Relaxed structures: BeTe

The crystal structure of BeTe was changed from zinc blende to P63/mmc or rocksalt. The composition was held, and the atoms and the lattice relaxed within each structure's symmetry.

BeTe (F-43m), relaxed in vdW-DF-cx (VASP):
{"group": "F-43m", "cell": {"a": 5.646}, "sites": [["Be", "4a", 0, 0, 0], ["Te", "4c", 0.25, 0.25, 0.25]]}

BeTe (P63/mmc), unstable to distortion according to a learned potential, relaxed in vdW-DF-cx (VASP):
{"group": "P6_3/mmc", "cell": {"a": 3.829, "c": 6.038}, "sites": [["Be", "2a", 0, 0, 0], ["Te", "2c", "1/3", "2/3", 0.25]]}

BeTe (P63/mmc), unstable to distortion according to a learned potential, relaxed in OFR2 (VASP):
{"group": "P6_3/mmc", "cell": {"a": 3.823, "c": 6.027}, "sites": [["Be", "2a", 0, 0, 0], ["Te", "2c", "1/3", "2/3", 0.25]]}

BeTe (P63/mmc), unstable to distortion according to a learned potential, relaxed in r2SCAN+D3(BJ) (GPAW):
{"group": "P6_3/mmc", "cell": {"a": 3.82, "c": 5.987}, "sites": [["Be", "2a", 0, 0, 0], ["Te", "2c", "1/3", "2/3", 0.25]]}

BeTe (Fm-3m), unstable to distortion according to a learned potential, relaxed in vdW-DF-cx (VASP):
{"group": "Fm-3m", "cell": {"a": 5.346}, "sites": [["Be", "4a", 0, 0, 0], ["Te", "4b", 0, 0, 0.5]]}

BeTe (Fm-3m), unstable to distortion according to a learned potential, relaxed in OFR2 (VASP):
{"group": "Fm-3m", "cell": {"a": 5.337}, "sites": [["Be", "4a", 0, 0, 0], ["Te", "4b", 0, 0, 0.5]]}

BeTe (Fm-3m), unstable to distortion according to a learned potential, relaxed in r2SCAN+D3(BJ) (GPAW):
{"group": "Fm-3m", "cell": {"a": 5.322}, "sites": [["Be", "4a", 0, 0, 0], ["Te", "4b", 0, 0, 0.5]]}
